Relaxed structures: Te2O3F2

A uniaxial stress strained Te2O3F2 along [100]. Positive strain is tensile. The atoms and the rest of the lattice relaxed, so that the only stress is the imposed one.

Te2O3F2 (P-1), relaxed in r2SCAN+D3(BJ) (VASP):
{"group": "P-1", "cell": {"a": 5.068, "b": 6.215, "c": 6.823, "alpha": 98.4, "beta": 110.55, "gamma": 92.49}, "sites": [["F", "2i", 0.1759, 0.4588, 0.7082], ["F", "2i", 0.3917, 0.8017, 0.5228], ["O", "2i", 0.0127, 0.8719, 0.7053], ["O", "2i", 0.1411, 0.6831, 0.0659], ["O", "2i", 0.3867, 0.1503, 0.0699], ["Te", "2i", 0.119, 0.4024, 0.2148], ["Te", "2i", 0.3649, 0.0282, 0.7554]]}

Te2O3F2 (P-1), relaxed in rev-vdW-DF2 (VASP):
{"group": "P-1", "cell": {"a": 5.101, "b": 6.156, "c": 6.871, "alpha": 98.87, "beta": 110.47, "gamma": 91.72}, "sites": [["F", "2i", 0.1817, 0.4478, 0.7056], ["F", "2i", 0.4037, 0.7927, 0.5216], ["O", "2i", 0.0128, 0.8786, 0.701], ["O", "2i", 0.1519, 0.6826, 0.0657], ["O", "2i", 0.3855, 0.1567, 0.0691], ["Te", "2i", 0.1169, 0.4009, 0.2158], ["Te", "2i", 0.3701, 0.0328, 0.7546]]}

Te2O3F2 (P-1), +1.2% uniaxial strain along [100], relaxed in r2SCAN+D3(BJ) (VASP):
{"group": "P-1", "cell": {"a": 5.129, "b": 6.186, "c": 6.82, "alpha": 98.23, "beta": 110.74, "gamma": 92.6}, "sites": [["F", "2i", 0.1719, 0.4568, 0.708], ["F", "2i", 0.3918, 0.8004, 0.5231], ["O", "2i", 0.0156, 0.8723, 0.7049], ["O", "2i", 0.1406, 0.6836, 0.0659], ["O", "2i", 0.3879, 0.1511, 0.0695], ["Te", "2i", 0.1176, 0.4025, 0.2152], ["Te", "2i", 0.3653, 0.028, 0.7554]]}

Te2O3F2 (P-1), +1.2% uniaxial strain along [100], relaxed in rev-vdW-DF2 (VASP):
{"group": "P-1", "cell": {"a": 5.162, "b": 6.127, "c": 6.873, "alpha": 98.79, "beta": 110.67, "gamma": 91.79}, "sites": [["F", "2i", 0.1776, 0.4458, 0.7057], ["F", "2i", 0.4041, 0.7913, 0.522], ["O", "2i", 0.0157, 0.8786, 0.7007], ["O", "2i", 0.1512, 0.6833, 0.0659], ["O", "2i", 0.3867, 0.1576, 0.0688], ["Te", "2i", 0.1157, 0.401, 0.2159], ["Te", "2i", 0.3701, 0.0324, 0.7547]]}

Te2O3F2 (P-1), +2.4% uniaxial strain along [100], relaxed in r2SCAN+D3(BJ) (VASP):
{"group": "P-1", "cell": {"a": 5.19, "b": 6.156, "c": 6.82, "alpha": 98.07, "beta": 110.97, "gamma": 92.7}, "sites": [["F", "2i", 0.1681, 0.4548, 0.7079], ["F", "2i", 0.3916, 0.7991, 0.5234], ["O", "2i", 0.0185, 0.8727, 0.7044], ["O", "2i", 0.1403, 0.684, 0.066], ["O", "2i", 0.3893, 0.1519, 0.069], ["Te", "2i", 0.1162, 0.4025, 0.2155], ["Te", "2i", 0.3658, 0.0278, 0.7553]]}

Te2O3F2 (P-1), +2.4% uniaxial strain along [100], relaxed in rev-vdW-DF2 (VASP):
{"group": "P-1", "cell": {"a": 5.223, "b": 6.096, "c": 6.877, "alpha": 98.73, "beta": 110.88, "gamma": 91.87}, "sites": [["F", "2i", 0.1735, 0.4438, 0.7058], ["F", "2i", 0.4043, 0.7898, 0.5224], ["O", "2i", 0.0186, 0.8786, 0.7006], ["O", "2i", 0.1505, 0.684, 0.0661], ["O", "2i", 0.3881, 0.1586, 0.0684], ["Te", "2i", 0.1145, 0.4011, 0.216], ["Te", "2i", 0.3703, 0.0319, 0.7548]]}

Te2O3F2 (P-1), +3.6% uniaxial strain along [100], relaxed in r2SCAN+D3(BJ) (VASP):
{"group": "P-1", "cell": {"a": 5.251, "b": 6.125, "c": 6.821, "alpha": 97.92, "beta": 111.19, "gamma": 92.81}, "sites": [["F", "2i", 0.1642, 0.4526, 0.7079], ["F", "2i", 0.3913, 0.7976, 0.5237], ["O", "2i", 0.0215, 0.873, 0.704], ["O", "2i", 0.14, 0.6845, 0.0661], ["O", "2i", 0.3907, 0.1529, 0.0684], ["Te", "2i", 0.1148, 0.4026, 0.2159], ["Te", "2i", 0.3663, 0.0276, 0.7553]]}

Te2O3F2 (P-1), +3.6% uniaxial strain along [100], relaxed in rev-vdW-DF2 (VASP):
{"group": "P-1", "cell": {"a": 5.284, "b": 6.065, "c": 6.882, "alpha": 98.66, "beta": 111.09, "gamma": 91.95}, "sites": [["F", "2i", 0.1695, 0.4417, 0.7059], ["F", "2i", 0.4042, 0.7882, 0.5227], ["O", "2i", 0.0215, 0.8786, 0.7004], ["O", "2i", 0.1497, 0.6847, 0.0663], ["O", "2i", 0.3897, 0.1597, 0.068], ["Te", "2i", 0.1133, 0.4012, 0.216], ["Te", "2i", 0.3704, 0.0314, 0.7549]]}

Te2O3F2 (P-1), +3.6% uniaxial strain along [100], other dimensions held, relaxed in r2SCAN+D3(BJ) (VASP):
{"group": "P-1", "cell": {"a": 5.251, "b": 6.216, "c": 6.854, "alpha": 98.31, "beta": 111.22, "gamma": 92.56}, "sites": [["F", "2i", 0.1657, 0.4532, 0.7089], ["F", "2i", 0.3922, 0.799, 0.5244], ["O", "2i", 0.0228, 0.8685, 0.7063], ["O", "2i", 0.1401, 0.6824, 0.0673], ["O", "2i", 0.3889, 0.1504, 0.0682], ["Te", "2i", 0.1124, 0.403, 0.2143], ["Te", "2i", 0.3645, 0.0239, 0.7557]]}

Te2O3F2 (P-1), +3.6% uniaxial strain along [100], other dimensions held, relaxed in rev-vdW-DF2 (VASP):
{"group": "P-1", "cell": {"a": 5.285, "b": 6.157, "c": 6.902, "alpha": 98.78, "beta": 111.15, "gamma": 91.78}, "sites": [["F", "2i", 0.1702, 0.443, 0.7066], ["F", "2i", 0.4043, 0.7905, 0.5233], ["O", "2i", 0.0224, 0.8748, 0.7019], ["O", "2i", 0.1498, 0.6824, 0.0673], ["O", "2i", 0.3878, 0.1569, 0.0675], ["Te", "2i", 0.1111, 0.4014, 0.2149], ["Te", "2i", 0.3689, 0.028, 0.7549]]}
